Relaxed structures: NbPBr

In NbPBr, every P atom was replaced by N, As or Sb. Each began in the structure of NbPBr, and the atoms and the lattice relaxed within its symmetry.

NbNBr (P3m1), relaxed in PBE+D3(BJ) (VASP):
{"group": "P3m1", "cell": {"a": 3.303, "c": 5.527}, "sites": [["Br", "1b", "1/3", "2/3", 0.7157], ["N", "1a", 0, 0, 0.2034], ["Nb", "1c", "2/3", "1/3", 0.0808]]}

NbAsBr (P3m1), held on the lattice of NbPBr, relaxed in PBE+D3(BJ) (VASP):
{"group": "P3m1", "cell": {"a": 3.394, "c": 6.023}, "sites": [["As", "1a", 0, 0, 0.2833], ["Br", "1b", "1/3", "2/3", 0.7076], ["Nb", "1c", "2/3", "1/3", 0.009]]}
